Relaxed structures: W2Mo2Se5Te3

In W2Mo2Se5Te3, every W atom was replaced by Nb, Hf or Pt. Each began in the structure of W2Mo2Se5Te3, and the atoms and the lattice relaxed within its symmetry.

W2Mo2Se5Te3 (P3m1), relaxed in PBE+D3(BJ) (VASP):
{"group": "P3m1", "cell": {"a": 3.36, "c": 26.232}, "sites": [["Mo", "1a", 0, 0, 0.1261], ["Mo", "1a", 0, 0, 0.6184], ["Se", "1a", 0, 0, 0.3033], ["Se", "1a", 0, 0, 0.9489], ["Se", "1b", "1/3", "2/3", 0.0634], ["Se", "1b", "1/3", "2/3", 0.189], ["Se", "1b", "1/3", "2/3", 0.5562], ["Te", "1a", 0, 0, 0.4383], ["Te", "1a", 0, 0, 0.8139], ["Te", "1b", "1/3", "2/3", 0.6903], ["W", "1b", "1/3", "2/3", 0.366], ["W", "1b", "1/3", "2/3", 0.8862]]}
